Triclinic TaNb3Mo from first principles

The starting structure is a calculated one from the Alexandria database (agm003708560).

We optimised the atoms and lattice with plane-wave r2SCAN in our DFT code, keeping the symmetry. We then ran the hybrid HSE06 (our DFT code) and the hybrid HISS+SOC (our DFT code) on the result. For comparison we relaxed it with PBEsol (our DFT code).

Computing times, on virtual CPUs of a shared AMD EPYC server
Method | k-points | One run
r2SCAN (our DFT code) | 6×6×5 | 1.8 min on 1 CPU
r2SCAN (VASP) | 6×6×5 | not given
PBEsol (our DFT code) | 6×6×5 | 65 s on 1 CPU
r2SCAN+SOC (our DFT code) | 6×6×5 | 2.1 min on 8 CPUs
HSE06 (our DFT code) | 6×6×5 | 77 s on 6 CPUs
HISS+SOC (our DFT code) | 6×6×5 | 4.9 min on 16 CPUs
One run is the wall time to compute the 10-atom cell from scratch, at fixed geometry with those k-points, plus any analysis of its bands, orbitals and charges, which differs between methods.

HSE06 tends to make a metal's bands too wide and its moments too large, so a GGA is often nearer to measurement. HISS+SOC tends to make a metal's bands too wide and its moments too large, so a GGA is often nearer to measurement. HISS is a doubly range-separated hybrid on PBE, with exact exchange only at middle range. The density of states is a broadened average over interpolated bands, and can be 20% or more from the value at the Fermi level itself.

The crystal is triclinic (P-1). Its primitive cell in POSCAR format:
TaNb3Mo
1.0
-0.4953 -5.4088 0.0194
-5.4415 0.0025 -0.0052
-1.9196 -1.7427 -5.9431
Nb Mo Ta
6 2 2
Direct
0.3904 0.7983 0.2018
0.6096 0.2017 0.7982
0.8017 0.6143 0.3962
0.1983 0.3857 0.6038
0.8052 0.6129 0.8952
0.1948 0.3871 0.1048
0 0 0
0 0 0.5
0.3867 0.8028 0.7032
0.6133 0.1972 0.2968

At 0 K, PBEsol finds no imaginary vibration at the zone centre.

Property | Method and value
Formation energy (eV/atom) | r2SCAN gives −0.066, PBEsol gives −0.063
Volume per atom (Å³) | r2SCAN gives 17.51, PBEsol gives 17.06
Bulk modulus (GPa) | PBEsol gives 203
Density of states at E_F (states/eV per atom) | r2SCAN gives 1.10, HSE06 gives 0.93, PBEsol gives 1.13, HISS+SOC gives 0.88
Shear modulus (GPa) | PBEsol gives 48
Debye temperature from elasticity (K) | PBEsol gives 275
Highest phonon at Γ (cm⁻¹) | PBEsol gives 222

It has no band gap in r2SCAN. It has none in HSE06 or HISS+SOC either.